Crystal record: GdEu2Rh7B2 (P63/mmc)

The starting structure is that of Gd3Ni7B2 (Cmcm), with the Gd on one of its sites replaced by Eu, and Ni replaced by Rh.

VASP relaxed the atoms and the lattice in PBE+U, with PBE PAW potentials (B, Rh_pv, Eu, Gd), a 520 eV cutoff, Gaussian smearing of 0.1 eV, U = 6 eV on Eu f, U = 6 eV on Gd f and 6×6×2 k-points along the computed cell's own vectors. The spins are collinear and spin–orbit coupling is left out, so no moment has an orbital part. An atom's moment is the part within a sphere round it, so the atoms' moments needn't add up to the cell's. In a test, a search of spin orders like the one below ended with antiparallel spins for three in four known antiferromagnets, and with parallel ones for seven in eight ferromagnets.

Computing times, on virtual CPUs of a shared Intel Xeon server
Method | k-points | Work | Runs | Total CPU time
PBE+U (VASP) | 6×6×2 | 1 cell of 24 atoms, relaxed | 4 | 57 h
A total includes any relaxation, mostly from another method's geometry, and further runs for band edges, spin states, other properties or references, whose cells and meshes can differ.

The PBE+U formation energy is against the pure elements, each relaxed by the same method, and has no fitted corrections. In a test on known compounds, such values lay typically 0.05 eV per atom from measured enthalpies, and over 0.18 in one case of ten. It doesn't show whether the crystal is stable against other compounds.

The crystal is hexagonal (P63/mmc). Its 24-atom cell in POSCAR format:
GdEu2Rh7B2
1.0
2.7317 -4.7315 0
2.7317 4.7315 0
0 0 15.2183
B Rh Eu Gd
4 14 4 2
Direct
0.6667 0.3333 0.25
0.3333 0.6667 0.75
0 0 0.25
0 0 0.75
0.329 0.1645 0.3479
0.8355 0.1645 0.3479
0.8355 0.671 0.3479
0.671 0.8355 0.6521
0.1645 0.8355 0.6521
0.1645 0.329 0.6521
0.671 0.8355 0.8479
0.1645 0.8355 0.8479
0.1645 0.329 0.8479
0.329 0.1645 0.1521
0.8355 0.1645 0.1521
0.8355 0.671 0.1521
0 0 0.5
0 0 0
0.6667 0.3333 0.966
0.3333 0.6667 0.034
0.3333 0.6667 0.466
0.6667 0.3333 0.534
0.6667 0.3333 0.75
0.3333 0.6667 0.25

Spin moments in μB, in the same order of atoms:
PBE+U: 0.00 0.00 0.01 0.01 −0.04 −0.04 −0.04 −0.04 −0.04 −0.04 −0.04 −0.04 −0.04 −0.04 −0.04 −0.04 −0.13 −0.13 6.72 6.72 6.72 6.72 6.92 6.92

Net spin moment of the 24-atom cell: PBE+U gives 42.33 μB
Formation energy: PBE+U gives −0.538 eV/atom
Volume: PBE+U gives 16.39 Å³ per atom

In PBE+U the state given has parallel spins, and no gap or one of under 0.1 eV. Its spins started with sizes of 7 μB on Eu and 7 μB on Gd. The crystal was first relaxed from a start with parallel spins, and two other patterns of signs were then tried at that geometry. The first state is the one given. The nearest other had antiparallel spins that don't cancel, with a net moment of 28.12 μB for this cell, and lay 5 meV per atom of Eu or Gd above it. So small a difference leaves the true order open. The relaxation kept the symmetry of the atoms and their starting spins. Any distortions of under 0.02 Å were then averaged out. The crystal started in the space group Cmcm and ended in P63/mmc.